Relaxed structures: CoPdPAs

In CoPdPAs, every P atom was replaced by Sb or Bi. Each began in the structure of CoPdPAs, and the atoms and the lattice relaxed within its symmetry.

CoPdBiAs (Pmm2), unstable to distortion according to a learned potential, relaxed in PBEsol (VASP):
{"group": "Pmm2", "cell": {"a": 3.8, "b": 5.463, "c": 6.805}, "sites": [["As", "1b", 0, 0.5, 0.3062], ["As", "1d", 0.5, 0.5, 0.8567], ["Bi", "1a", 0, 0, 0.6933], ["Bi", "1c", 0.5, 0, 0.1479], ["Co", "2g", 0, 0.2811, 0.0041], ["Pd", "2h", 0.5, 0.2615, 0.4938]]}
